Relaxed structures: W3MoSe8

In W3MoSe8, one Se atom in 24 (site 4 of 4) was replaced by S, Sb or Te. All runs used one cell of 36 atoms, in which the atoms and the lattice relaxed.

S substituting for Se (site 4 of 4) in W3MoSe8 (P-6m2), 1 in 24, relaxed in r2SCAN+D3(BJ) (VASP):
{"group": "P31m", "cell": {"a": 5.705, "c": 26.073}, "sites": [["Mo", "1a", 0, 0, 0.7486], ["Mo", "2b", "1/3", "2/3", 0.7484], ["S", "1a", 0, 0, 0.5585], ["Se", "1a", 0, 0, 0.0627], ["Se", "1a", 0, 0, 0.4354], ["Se", "1a", 0, 0, 0.9347], ["Se", "2b", "1/3", "2/3", 0.0627], ["Se", "2b", "1/3", "2/3", 0.4371], ["Se", "2b", "1/3", "2/3", 0.5645], ["Se", "2b", "1/3", "2/3", 0.9347], ["Se", "3c", 0, 0.6665, 0.8121], ["Se", "3c", 0, 0.6665, 0.3135], ["Se", "3c", 0, 0.6667, 0.1856], ["Se", "3c", 0, 0.6673, 0.6848], ["W", "1a", 0, 0, 0.2495], ["W", "2b", "1/3", "2/3", 0.2495], ["W", "3c", 0, 0.6667, 0.9987], ["W", "3c", 0, 0.6714, 0.5006]]}

S substituting for Se (site 4 of 4) in W3MoSe8 (P-6m2), 1 in 24, relaxed in rev-vdW-DF2 (VASP):
{"group": "P31m", "cell": {"a": 5.709, "c": 26.115}, "sites": [["Mo", "1a", 0, 0, 0.7486], ["Mo", "2b", "1/3", "2/3", 0.7484], ["S", "1a", 0, 0, 0.5591], ["Se", "1a", 0, 0, 0.0634], ["Se", "1a", 0, 0, 0.4347], ["Se", "1a", 0, 0, 0.934], ["Se", "2b", "1/3", "2/3", 0.0634], ["Se", "2b", "1/3", "2/3", 0.4364], ["Se", "2b", "1/3", "2/3", 0.5652], ["Se", "2b", "1/3", "2/3", 0.934], ["Se", "3c", 0, 0.6664, 0.8128], ["Se", "3c", 0, 0.6665, 0.3142], ["Se", "3c", 0, 0.6667, 0.1849], ["Se", "3c", 0, 0.6673, 0.6842], ["W", "1a", 0, 0, 0.2496], ["W", "2b", "1/3", "2/3", 0.2495], ["W", "3c", 0, 0.6667, 0.9987], ["W", "3c", 0, 0.6713, 0.5006]]}

Sb substituting for Se (site 4 of 4) in W3MoSe8 (P-6m2), 1 in 24, relaxed in r2SCAN+D3(BJ) (VASP):
{"group": "P31m", "cell": {"a": 5.732, "c": 26.102}, "sites": [["Mo", "1a", 0, 0, 0.7495], ["Mo", "2b", "1/3", "2/3", 0.7498], ["Sb", "1a", 0, 0, 0.5721], ["Se", "1a", 0, 0, 0.0628], ["Se", "1a", 0, 0, 0.4356], ["Se", "1a", 0, 0, 0.9355], ["Se", "2b", "1/3", "2/3", 0.0628], ["Se", "2b", "1/3", "2/3", 0.4334], ["Se", "2b", "1/3", "2/3", 0.5613], ["Se", "2b", "1/3", "2/3", 0.9355], ["Se", "3c", 0, 0.6664, 0.6863], ["Se", "3c", 0, 0.6666, 0.1852], ["Se", "3c", 0, 0.6669, 0.3125], ["Se", "3c", 0, 0.667, 0.8131], ["W", "1a", 0, 0, 0.2488], ["W", "2b", "1/3", "2/3", 0.2488], ["W", "3c", 0, 0.6634, 0.4976], ["W", "3c", 0, 0.6667, 0.9992]]}

Sb substituting for Se (site 4 of 4) in W3MoSe8 (P-6m2), 1 in 24, relaxed in rev-vdW-DF2 (VASP):
{"group": "P31m", "cell": {"a": 5.733, "c": 26.185}, "sites": [["Mo", "1a", 0, 0, 0.7498], ["Mo", "2b", "1/3", "2/3", 0.7501], ["Sb", "1a", 0, 0, 0.5732], ["Se", "1a", 0, 0, 0.0634], ["Se", "1a", 0, 0, 0.4346], ["Se", "1a", 0, 0, 0.9348], ["Se", "2b", "1/3", "2/3", 0.0634], ["Se", "2b", "1/3", "2/3", 0.4327], ["Se", "2b", "1/3", "2/3", 0.5619], ["Se", "2b", "1/3", "2/3", 0.9348], ["Se", "3c", 0, 0.6663, 0.686], ["Se", "3c", 0, 0.6666, 0.1843], ["Se", "3c", 0, 0.6669, 0.313], ["Se", "3c", 0, 0.6671, 0.814], ["W", "1a", 0, 0, 0.2486], ["W", "2b", "1/3", "2/3", 0.2486], ["W", "3c", 0, 0.6641, 0.4976], ["W", "3c", 0, 0.6667, 0.9991]]}

Te substituting for Se (site 4 of 4) in W3MoSe8 (P-6m2), 1 in 24, relaxed in r2SCAN+D3(BJ) (VASP):
{"group": "P31m", "cell": {"a": 5.731, "c": 26.247}, "sites": [["Mo", "1a", 0, 0, 0.7511], ["Mo", "2b", "1/3", "2/3", 0.7515], ["Se", "1a", 0, 0, 0.0628], ["Se", "1a", 0, 0, 0.4346], ["Se", "1a", 0, 0, 0.9361], ["Se", "2b", "1/3", "2/3", 0.0628], ["Se", "2b", "1/3", "2/3", 0.4328], ["Se", "2b", "1/3", "2/3", 0.5601], ["Se", "2b", "1/3", "2/3", 0.9361], ["Se", "3c", 0, 0.6654, 0.6883], ["Se", "3c", 0, 0.6666, 0.1848], ["Se", "3c", 0, 0.6668, 0.3115], ["Se", "3c", 0, 0.6671, 0.8144], ["Te", "1a", 0, 0, 0.5684], ["W", "1a", 0, 0, 0.2481], ["W", "2b", "1/3", "2/3", 0.2482], ["W", "3c", 0, 0.6619, 0.4966], ["W", "3c", 0, 0.6667, 0.9994]]}

Te substituting for Se (site 4 of 4) in W3MoSe8 (P-6m2), 1 in 24, relaxed in rev-vdW-DF2 (VASP):
{"group": "P31m", "cell": {"a": 5.735, "c": 26.284}, "sites": [["Mo", "1a", 0, 0, 0.751], ["Mo", "2b", "1/3", "2/3", 0.7514], ["Se", "1a", 0, 0, 0.0635], ["Se", "1a", 0, 0, 0.4339], ["Se", "1a", 0, 0, 0.9353], ["Se", "2b", "1/3", "2/3", 0.0635], ["Se", "2b", "1/3", "2/3", 0.4321], ["Se", "2b", "1/3", "2/3", 0.5609], ["Se", "2b", "1/3", "2/3", 0.9353], ["Se", "3c", 0, 0.6653, 0.6876], ["Se", "3c", 0, 0.6666, 0.1841], ["Se", "3c", 0, 0.6668, 0.3122], ["Se", "3c", 0, 0.6672, 0.815], ["Te", "1a", 0, 0, 0.5693], ["W", "1a", 0, 0, 0.2481], ["W", "2b", "1/3", "2/3", 0.2482], ["W", "3c", 0, 0.6621, 0.4966], ["W", "3c", 0, 0.6667, 0.9994]]}
